Computed properties of Sc4InGa3N8 (P2/m)

This crystal was built from Sc4InAl3N8 (P2/m; itself made from ScN by substitution) by replacing Al by Ga.

Method
PBEsol: plane-wave DFT, gave the structure
r2SCAN0: hybrid DFT, at the PBEsol geometry
PET-OMAD-S: machine-learned potential, relaxed for itself

Computing times, on virtual CPUs of a shared Intel Xeon (Granite Rapids) server
Method | k-points | One run
PBEsol | 5×8×3 | 84 s on 1 CPU
r2SCAN | 5×8×3 | 79 s on 1 CPU
r2SCAN0 | 3×5×2 | 2.2 min on 4 CPUs
PET-OMAD-S | n/a | under 1 s on 1 CPU
One run is the wall time to compute the 16-atom cell from scratch, at fixed geometry with those k-points, plus any analysis of its bands, orbitals and charges, which differs between methods.

A machine-learned potential finds that this structure, once disturbed, distorts and gains at least 10 meV per atom. The r2SCAN0 k-mesh misses a band edge, which was reached by a step of 0.15 eV along the PBEsol bands.

Structure
The crystal is monoclinic (P2/m). Its primitive cell in fractional coordinates:
a, b, c = 5.462, 3.108, 10.391 Å; α, β, γ = 90°, 99.52°, 90°
N 0.338 0 0.1123
N 0.8607 0.5 0.1343
N 0.6336 0.5 0.3609
N 0.1224 0 0.374
N 0.8776 0 0.626
N 0.3664 0.5 0.6391
N 0.1393 0.5 0.8657
N 0.662 0 0.8877
Ga 0 0 0
Ga 0.7707 0 0.2522
Ga 0.2293 0 0.7478
Sc 0.5 0.5 0
Sc 0.2451 0.5 0.2435
Sc 0 0.5 0.5
Sc 0.7549 0.5 0.7565
In 0.5 0 0.5

Stability
At 0 K, PBEsol finds it unstable, with imaginary vibration at the zone centre (down to 112i cm⁻¹).

Properties
Property | Method and value
Band gap (eV) | PBEsol gives 0.81, r2SCAN0 gives 2.86
Formation energy (eV/atom) | PBEsol gives −0.990, PET-OMAD-S gives −1.018
Volume per atom (Å³) | PBEsol gives 10.87, PET-OMAD-S gives 10.86
Bulk modulus (GPa) | PBEsol gives 176, PET-OMAD-S gives 160

In PBEsol the gap is direct; the valence edge is mainly N p; the conduction edge is mainly N s, Ga s and Sc d.